Relaxed structures: TaIrP

Superlattices of TaIrP and TaNiP were built with (100) interfaces. Each has n planes of Ir and then n of Ni, and n was varied. Each stands free: its atoms and lattice relaxed, so the two kinds of layer share one in-plane lattice. The two pure crystals are given unstrained, in the same structure.

Ta2NiIrP2 (Pmn21), 2 + 2 superlattice, relaxed in PBEsol (VASP):
{"group": "Pmn2_1", "cell": {"a": 3.69, "b": 6.158, "c": 7.116}, "sites": [["Ir", "2a", 0, 0.4016, 0.0666], ["Ni", "2a", 0, 0.8965, 0.4296], ["P", "2a", 0, 0.0221, 0.1269], ["P", "2a", 0, 0.5228, 0.3758], ["Ta", "2a", 0, 0.2642, 0.6663], ["Ta", "2a", 0, 0.7889, 0.8348]]}

Ta2NiIrP2 (P21/m), 4 + 4 superlattice, relaxed in PBEsol (VASP):
{"group": "P2_1/m", "cell": {"a": 7.102, "b": 3.672, "c": 12.386, "beta": 90.23}, "sites": [["Ir", "2e", 0.0672, 0.75, 0.8239], ["Ir", "2e", 0.4412, 0.75, 0.0758], ["Ni", "2e", 0.073, 0.75, 0.3285], ["Ni", "2e", 0.4326, 0.75, 0.5695], ["P", "2e", 0.1228, 0.75, 0.6319], ["P", "2e", 0.1315, 0.75, 0.1431], ["P", "2e", 0.3755, 0.75, 0.3926], ["P", "2e", 0.3787, 0.75, 0.8742], ["Ta", "2e", 0.1623, 0.25, 0.9877], ["Ta", "2e", 0.1677, 0.25, 0.4882], ["Ta", "2e", 0.3313, 0.25, 0.7229], ["Ta", "2e", 0.3346, 0.25, 0.2479]]}
